Relaxed structures: In2Al3As3Sb2

Biaxial strain was applied to In2Al3As3Sb2 in the (001) plane. Positive strain is tensile. Indices refer to the conventional cell of the ordered crystal (Imm2). On the tetragonal axes of the simpler crystal in which Al and In aren't told apart, (001) is of the type {001}. The atoms and the rest of the lattice relaxed, so that the only stress is the imposed one.

In2Al3As3Sb2 (Imm2), relaxed in HSE06 (VASP):
{"group": "Imm2", "cell": {"a": 4.261, "b": 4.262, "c": 30.202}, "sites": [["Al", "2a", 0, 0, 0.2063], ["Al", "2a", 0, 0, 0.6023], ["Al", "2a", 0, 0, 0.7949], ["As", "2b", 0, 0.5, 0.0584], ["As", "2b", 0, 0.5, 0.2508], ["As", "2b", 0, 0.5, 0.8383], ["In", "2a", 0, 0, 0.0066], ["In", "2a", 0, 0, 0.39], ["Sb", "2b", 0, 0.5, 0.4483], ["Sb", "2b", 0, 0.5, 0.6543]]}

In2Al3As3Sb2 (Imm2), relaxed in PBEsol (VASP):
{"group": "Imm2", "cell": {"a": 4.264, "b": 4.265, "c": 30.06}, "sites": [["Al", "2b", 0, 0.5, 0.2065], ["Al", "2b", 0, 0.5, 0.6021], ["Al", "2b", 0, 0.5, 0.795], ["As", "2a", 0, 0, 0.0583], ["As", "2a", 0, 0, 0.2509], ["As", "2a", 0, 0, 0.8383], ["In", "2b", 0, 0.5, 0.0065], ["In", "2b", 0, 0.5, 0.3899], ["Sb", "2a", 0, 0, 0.4482], ["Sb", "2a", 0, 0, 0.6543]]}

In2Al3As3Sb2 (Imm2), +0.5% biaxial strain in the (001) plane, relaxed in HSE06 (VASP):
{"group": "Imm2", "cell": {"a": 4.282, "b": 4.283, "c": 30.05}, "sites": [["Al", "2b", 0, 0.5, 0.2063], ["Al", "2b", 0, 0.5, 0.6024], ["Al", "2b", 0, 0.5, 0.7948], ["As", "2a", 0, 0, 0.0585], ["As", "2a", 0, 0, 0.2508], ["As", "2a", 0, 0, 0.8382], ["In", "2b", 0, 0.5, 0.0066], ["In", "2b", 0, 0.5, 0.3899], ["Sb", "2a", 0, 0, 0.4482], ["Sb", "2a", 0, 0, 0.6543]]}

In2Al3As3Sb2 (Imm2), +0.5% biaxial strain in the (001) plane, relaxed in PBEsol (VASP):
{"group": "Imm2", "cell": {"a": 4.285, "b": 4.287, "c": 29.894}, "sites": [["Al", "2b", 0, 0.5, 0.2065], ["Al", "2b", 0, 0.5, 0.6022], ["Al", "2b", 0, 0.5, 0.795], ["As", "2a", 0, 0, 0.0584], ["As", "2a", 0, 0, 0.251], ["As", "2a", 0, 0, 0.8381], ["In", "2b", 0, 0.5, 0.0065], ["In", "2b", 0, 0.5, 0.3898], ["Sb", "2a", 0, 0, 0.4482], ["Sb", "2a", 0, 0, 0.6543]]}

In2Al3As3Sb2 (Imm2), +0.5% biaxial strain in the (001) plane, relaxed in r2SCAN (VASP):
{"group": "Imm2", "cell": {"a": 4.288, "b": 4.289, "c": 30.046}, "sites": [["Al", "2b", 0, 0.5, 0.2065], ["Al", "2b", 0, 0.5, 0.6024], ["Al", "2b", 0, 0.5, 0.7948], ["As", "2a", 0, 0, 0.0587], ["As", "2a", 0, 0, 0.2509], ["As", "2a", 0, 0, 0.8379], ["In", "2b", 0, 0.5, 0.0067], ["In", "2b", 0, 0.5, 0.3897], ["Sb", "2a", 0, 0, 0.4482], ["Sb", "2a", 0, 0, 0.6544]]}

In2Al3As3Sb2 (Imm2), +1% biaxial strain in the (001) plane, relaxed in HSE06 (VASP):
{"group": "Imm2", "cell": {"a": 4.303, "b": 4.305, "c": 29.898}, "sites": [["Al", "2a", 0, 0, 0.2064], ["Al", "2a", 0, 0, 0.6024], ["Al", "2a", 0, 0, 0.7948], ["As", "2b", 0, 0.5, 0.0585], ["As", "2b", 0, 0.5, 0.2508], ["As", "2b", 0, 0.5, 0.8381], ["In", "2a", 0, 0, 0.0066], ["In", "2a", 0, 0, 0.3898], ["Sb", "2b", 0, 0.5, 0.4482], ["Sb", "2b", 0, 0.5, 0.6543]]}

In2Al3As3Sb2 (Imm2), +1% biaxial strain in the (001) plane, relaxed in PBEsol (VASP):
{"group": "Imm2", "cell": {"a": 4.307, "b": 4.308, "c": 29.726}, "sites": [["Al", "2b", 0, 0.5, 0.2066], ["Al", "2b", 0, 0.5, 0.6022], ["Al", "2b", 0, 0.5, 0.7949], ["As", "2a", 0, 0, 0.0584], ["As", "2a", 0, 0, 0.251], ["As", "2a", 0, 0, 0.838], ["In", "2b", 0, 0.5, 0.0065], ["In", "2b", 0, 0.5, 0.3897], ["Sb", "2a", 0, 0, 0.4481], ["Sb", "2a", 0, 0, 0.6544]]}

In2Al3As3Sb2 (Imm2), +1% biaxial strain in the (001) plane, relaxed in r2SCAN (VASP):
{"group": "Imm2", "cell": {"a": 4.31, "b": 4.311, "c": 29.89}, "sites": [["Al", "2a", 0, 0, 0.2065], ["Al", "2a", 0, 0, 0.6024], ["Al", "2a", 0, 0, 0.7948], ["As", "2b", 0, 0.5, 0.0587], ["As", "2b", 0, 0.5, 0.2509], ["As", "2b", 0, 0.5, 0.8378], ["In", "2a", 0, 0, 0.0067], ["In", "2a", 0, 0, 0.3896], ["Sb", "2b", 0, 0.5, 0.4481], ["Sb", "2b", 0, 0.5, 0.6544]]}

In2Al3As3Sb2 (Imm2), +1.5% biaxial strain in the (001) plane, relaxed in HSE06 (VASP):
{"group": "Imm2", "cell": {"a": 4.325, "b": 4.326, "c": 29.742}, "sites": [["Al", "2b", 0, 0.5, 0.2064], ["Al", "2b", 0, 0.5, 0.6024], ["Al", "2b", 0, 0.5, 0.7948], ["As", "2a", 0, 0, 0.0586], ["As", "2a", 0, 0, 0.2509], ["As", "2a", 0, 0, 0.838], ["In", "2b", 0, 0.5, 0.0067], ["In", "2b", 0, 0.5, 0.3897], ["Sb", "2a", 0, 0, 0.4482], ["Sb", "2a", 0, 0, 0.6544]]}

In2Al3As3Sb2 (Imm2), +1.5% biaxial strain in the (001) plane, relaxed in PBEsol (VASP):
{"group": "Imm2", "cell": {"a": 4.328, "b": 4.329, "c": 29.556}, "sites": [["Al", "2a", 0, 0, 0.2067], ["Al", "2a", 0, 0, 0.6023], ["Al", "2a", 0, 0, 0.7949], ["As", "2b", 0, 0.5, 0.0585], ["As", "2b", 0, 0.5, 0.2511], ["As", "2b", 0, 0.5, 0.8379], ["In", "2a", 0, 0, 0.0066], ["In", "2a", 0, 0, 0.3896], ["Sb", "2b", 0, 0.5, 0.4481], ["Sb", "2b", 0, 0.5, 0.6544]]}

In2Al3As3Sb2 (Imm2), +1.5% biaxial strain in the (001) plane, relaxed in r2SCAN (VASP):
{"group": "Imm2", "cell": {"a": 4.331, "b": 4.332, "c": 29.731}, "sites": [["Al", "2a", 0, 0, 0.2066], ["Al", "2a", 0, 0, 0.6024], ["Al", "2a", 0, 0, 0.7947], ["As", "2b", 0, 0.5, 0.0588], ["As", "2b", 0, 0.5, 0.251], ["As", "2b", 0, 0.5, 0.8377], ["In", "2a", 0, 0, 0.0067], ["In", "2a", 0, 0, 0.3895], ["Sb", "2b", 0, 0.5, 0.4481], ["Sb", "2b", 0, 0.5, 0.6545]]}

In2Al3As3Sb2 (Imm2), +1.5% biaxial strain in the (001) plane, other dimensions held, relaxed in HSE06 (VASP):
{"group": "Imm2", "cell": {"a": 4.325, "b": 4.326, "c": 30.202}, "sites": [["Al", "2a", 0, 0, 0.2062], ["Al", "2a", 0, 0, 0.6024], ["Al", "2a", 0, 0, 0.7949], ["As", "2b", 0, 0.5, 0.0584], ["As", "2b", 0, 0.5, 0.2508], ["As", "2b", 0, 0.5, 0.8383], ["In", "2a", 0, 0, 0.0066], ["In", "2a", 0, 0, 0.39], ["Sb", "2b", 0, 0.5, 0.4482], ["Sb", "2b", 0, 0.5, 0.6543]]}

In2Al3As3Sb2 (Imm2), +1.5% biaxial strain in the (001) plane, other dimensions held, relaxed in PBEsol (VASP):
{"group": "Imm2", "cell": {"a": 4.328, "b": 4.329, "c": 30.06}, "sites": [["Al", "2a", 0, 0, 0.2064], ["Al", "2a", 0, 0, 0.6022], ["Al", "2a", 0, 0, 0.795], ["As", "2b", 0, 0.5, 0.0583], ["As", "2b", 0, 0.5, 0.251], ["As", "2b", 0, 0.5, 0.8382], ["In", "2a", 0, 0, 0.0065], ["In", "2a", 0, 0, 0.3899], ["Sb", "2b", 0, 0.5, 0.4482], ["Sb", "2b", 0, 0.5, 0.6543]]}

In2Al3As3Sb2 (Imm2), +1.5% biaxial strain in the (001) plane, other dimensions held, relaxed in r2SCAN (VASP):
{"group": "Imm2", "cell": {"a": 4.331, "b": 4.332, "c": 30.202}, "sites": [["Al", "2b", 0, 0.5, 0.2064], ["Al", "2b", 0, 0.5, 0.6024], ["Al", "2b", 0, 0.5, 0.7948], ["As", "2a", 0, 0, 0.0586], ["As", "2a", 0, 0, 0.2509], ["As", "2a", 0, 0, 0.8379], ["In", "2b", 0, 0.5, 0.0066], ["In", "2b", 0, 0.5, 0.3898], ["Sb", "2a", 0, 0, 0.4482], ["Sb", "2a", 0, 0, 0.6544]]}
